Relaxed structures: InAs

Shear strain was applied to InAs between [001] and [110]. The strain is the decrease of the right angle between them, in hundredths of a radian. Only the atoms relaxed in the strained cells.

InAs (F-43m), +2.25% shear strain between [001] and [110], relaxed in PBEsol (VASP):
{"group": "Cm", "cell": {"a": 7.382, "b": 4.307, "c": 4.308, "beta": 124.4}, "sites": [["As", "2a", 0.4999, 0.5, 0.0027], ["In", "2a", 0.2501, 0, 0.7473]]}

InAs (F-43m), +4.5% shear strain between [001] and [110], relaxed in PBEsol (VASP):
{"group": "Cm", "cell": {"a": 7.303, "b": 4.307, "c": 4.308, "beta": 123.54}, "sites": [["As", "2a", 0.4998, 0.5, 0.0052], ["In", "2a", 0.2502, 0, 0.7448]]}

InAs (F-43m), +6.75% shear strain between [001] and [110], relaxed in PBEsol (VASP):
{"group": "Cm", "cell": {"a": 7.224, "b": 4.307, "c": 4.31, "beta": 122.67}, "sites": [["As", "2a", 0.4995, 0.5, 0.0076], ["In", "2a", 0.2505, 0, 0.7424]]}
